Relaxed structures: SnZnS2

The amount of O in SnZnS2 was varied, by putting it in place of one S atom (4-fold site) in cells of 32 and 8 atoms. In each cell the atoms and the lattice relaxed.

SnZnS2 (P63mc), relaxed in r2SCAN+rVV10 (our DFT code):
{"group": "P6_3mc", "cell": {"a": 3.802, "c": 14.884}, "sites": [["S", "2b", "1/3", "2/3", 0.5688], ["S", "2b", "1/3", "2/3", 0.8581], ["Sn", "2b", "1/3", "2/3", 0.1684], ["Zn", "2b", "1/3", "2/3", 0.4047]]}

SnZnS2 (P63mc), relaxed in rVV10 (our DFT code):
{"group": "P6_3mc", "cell": {"a": 3.874, "c": 14.971}, "sites": [["S", "2b", "1/3", "2/3", 0.5694], ["S", "2b", "1/3", "2/3", 0.856], ["Sn", "2b", "1/3", "2/3", 0.1697], ["Zn", "2b", "1/3", "2/3", 0.4049]]}

SnZnS2 (P63mc), relaxed in vdW-DF-cx (SIESTA):
{"group": "P6_3mc", "cell": {"a": 3.815, "c": 14.589}, "sites": [["S", "2b", "1/3", "2/3", 0.5684], ["S", "2b", "1/3", "2/3", 0.8511], ["Sn", "2b", "1/3", "2/3", 0.1749], ["Zn", "2b", "1/3", "2/3", 0.4056]]}

O substituting for S (4-fold site) in SnZnS2 (P63mc), 6.25% O, relaxed in r2SCAN+rVV10 (our DFT code):
{"group": "P3m1", "cell": {"a": 7.572, "c": 14.601}, "sites": [["O", "1a", 0, 0, 0.5716], ["S", "1a", 0, 0, 0.8588], ["S", "1c", "2/3", "1/3", 0.068], ["S", "1c", "2/3", "1/3", 0.3547], ["S", "3d", 0.0013, 0.5007, 0.8515], ["S", "3d", 0.1613, 0.3226, 0.3645], ["S", "3d", 0.1653, 0.3307, 0.0691], ["S", "3d", 0.5006, 0.0012, 0.5696], ["Sn", "1a", 0, 0, 0.1788], ["Sn", "1c", "2/3", "1/3", 0.6756], ["Sn", "3d", 0.0021, 0.501, 0.1687], ["Sn", "3d", 0.1487, 0.2975, 0.6563], ["Zn", "1a", 0, 0, 0.432], ["Zn", "1c", "2/3", "1/3", 0.9024], ["Zn", "3d", 0.0001, 0.5, 0.4037], ["Zn", "3d", 0.1672, 0.3344, 0.9027]]}

O substituting for S (4-fold site) in SnZnS2 (P63mc), 6.25% O, relaxed in rVV10 (our DFT code):
{"group": "P3m1", "cell": {"a": 7.718, "c": 14.718}, "sites": [["O", "1a", 0, 0, 0.5737], ["S", "1a", 0, 0, 0.8557], ["S", "1c", "2/3", "1/3", 0.0682], ["S", "1c", "2/3", "1/3", 0.3526], ["S", "3d", 0.0014, 0.5007, 0.8503], ["S", "3d", 0.1611, 0.3222, 0.3629], ["S", "3d", 0.1647, 0.3295, 0.0696], ["S", "3d", 0.5007, 0.0015, 0.5696], ["Sn", "1a", 0, 0, 0.1813], ["Sn", "1c", "2/3", "1/3", 0.6755], ["Sn", "3d", 0.002, 0.501, 0.1691], ["Sn", "3d", 0.1504, 0.3008, 0.6578], ["Zn", "1a", 0, 0, 0.4334], ["Zn", "1c", "2/3", "1/3", 0.9025], ["Zn", "3d", 0.0001, 0.5, 0.4034], ["Zn", "3d", 0.167, 0.334, 0.9029]]}

O substituting for S (4-fold site) in SnZnS2 (P63mc), 6.25% O, relaxed in vdW-DF-cx (SIESTA):
{"group": "P3m1", "cell": {"a": 7.59, "c": 14.373}, "sites": [["O", "1a", 0, 0, 0.5789], ["S", "1a", 0, 0, 0.8517], ["S", "1c", "2/3", "1/3", 0.0652], ["S", "1c", "2/3", "1/3", 0.3458], ["S", "3d", 0.0015, 0.5007, 0.5669], ["S", "3d", 0.0032, 0.5016, 0.8441], ["S", "3d", 0.1586, 0.3173, 0.3598], ["S", "3d", 0.1612, 0.3224, 0.0687], ["Sn", "1a", 0, 0, 0.1991], ["Sn", "1c", "2/3", "1/3", 0.6754], ["Sn", "3d", 0.0045, 0.5022, 0.17], ["Sn", "3d", 0.1518, 0.3036, 0.6656], ["Zn", "1a", 0, 0, 0.4405], ["Zn", "1c", "2/3", "1/3", 0.8999], ["Zn", "3d", 0.1675, 0.335, 0.9043], ["Zn", "3d", 0.501, 0.0019, 0.4017]]}

O substituting for S (4-fold site) in SnZnS2 (P63mc), 25% O, relaxed in r2SCAN+rVV10 (our DFT code):
8
Lattice="3.7634 0 0 -1.8817 3.2592 0 0 0 13.8212" pbc="T T T"
S 1.882 1.086 0.939
Sn 0 2.173 2.438
S 1.882 1.086 5.262
Zn 0 2.173 5.974
O 0 2.173 7.976
Sn 1.882 1.086 8.774
S 0 2.173 11.602
Zn 1.882 1.086 12.32

O substituting for S (4-fold site) in SnZnS2 (P63mc), 25% O, relaxed in rVV10 (our DFT code):
8
Lattice="3.8266 0 0 -1.9133 3.3139 0 0 0 13.9559" pbc="T T T"
S 1.913 1.105 0.956
Sn 0 2.209 2.482
S 1.913 1.105 5.262
Zn 0 2.209 6.023
O 0 2.209 8.061
Sn 1.913 1.105 8.891
S 0 2.209 11.692
Zn 1.913 1.105 12.456

O substituting for S (4-fold site) in SnZnS2 (P63mc), 25% O, relaxed in vdW-DF-cx (SIESTA):
8
Lattice="3.7653 0 0 -1.8827 3.2608 0 0 0 13.6291" pbc="T T T"
S 1.883 1.087 0.916
Sn 0 2.174 2.496
S 1.883 1.087 5.055
Zn 0 2.174 5.884
O 0 2.174 7.872
Sn 1.883 1.087 8.772
S 0 2.174 11.343
Zn 1.883 1.087 12.178
